Triclinic K2H2SSe from first principles

K2H2SSe was modelled from Cs2H2SSe (P1) by rearranging the S and Se atoms into a pattern of space group P-1, then replacing Cs by K.

Method
The geometry is from r2SCAN (VASP, 520 eV cutoff) under symmetry constraints. Single-point runs followed with the hybrid HSE06 (VASP) and PBEsol+SOC (GPAW). Values from PBEsol (VASP) follow a separate relaxation.

Computing times, on virtual CPUs of a shared AMD EPYC server
Method | k-points | One run
r2SCAN (VASP) | 4×4×4 | not given
PBEsol (VASP) | 4×4×4 | not given
PBEsol+SOC (GPAW) | 4×4×4 | 9.1 min on 2 CPUs
r2SCAN+D3(BJ) (GPAW) | 4×4×4 | 15 min on 8 CPUs
MS-B86bl (VASP) | 4×4×4 | not given
HSE06 (VASP) | 2×2×2 | not given
PBE0 (VASP) | 2×2×2 | not given
One run is the wall time to compute the 12-atom cell from scratch, at fixed geometry with those k-points, plus any analysis of its bands, orbitals and charges, which differs between methods.

The formation energy's elemental references include the S8 molecule. Optical values are for the mean permittivity over polarisations, from direct transitions, broadened by 0.1 eV or more, and lack excitons, local fields and phonons. They have a k-mesh of their own (6×6×6), which can leave them a few per cent off. For HSE06 they come from the transitions of r2SCAN, all moved by the difference between the direct gaps, which can jump by a few tenths of an eV where that gap changes its k-point or its bands. The onset of absorption is not the band gap. In tests on known crystals, it was typically 23% too low in PBEsol and 8% too low in r2SCAN, but 9% too high with the hybrid HSE06. In tests on transparent crystals, the index at 589 nm was typically 11% too high in PBEsol and 6% too high in r2SCAN, and 3 or 4% off with the hybrid HSE06.

Structure
Triclinic, P-1 (No. 2), with a = 6.707 Å, b = 6.714 Å, c = 7.294 Å, α = 106.2°, β = 106.7°, γ = 98.1°
H 2i (0.060, 0.811, 0.403), 2i (0.549, 0.291, 0.377)
S 2i (0.627, 0.373, 0.256)
Se 2i (0.128, 0.881, 0.252)
K 2i (0.119, 0.377, 0.253), 2i (0.386, 0.144, 0.770)

Properties
Property | r2SCAN | HSE06 | PBEsol | PBEsol+SOC
Band gap (eV) | 3.55 | 4.08 | 2.86 | 2.77
Formation energy (eV/atom) | −0.870 | n/a | −0.739 | n/a
Volume per atom (Å³) | 24.45 | n/a | 23.56 | n/a
Onset of strong absorption (10 per μm), in eV | 4.55 | 5.05 | 3.98 | n/a
Reflectance at 589 nm (%) | 8.4 | 7.7 | 10.8 | n/a
Refractive index at 589 nm | 1.82 | 1.77 | 1.98 | n/a

In r2SCAN the gap is direct in this ordered cell; the valence edge is mainly Se p and S p; the conduction edge is mainly Se s, S s and K s. MS-B86bl in the program VASP disagrees on the volume per atom, giving 27.59 Å³. The machine-learned potential PET-OMAD-S+D3(BJ) has no result, as it relaxes the crystal to another structure.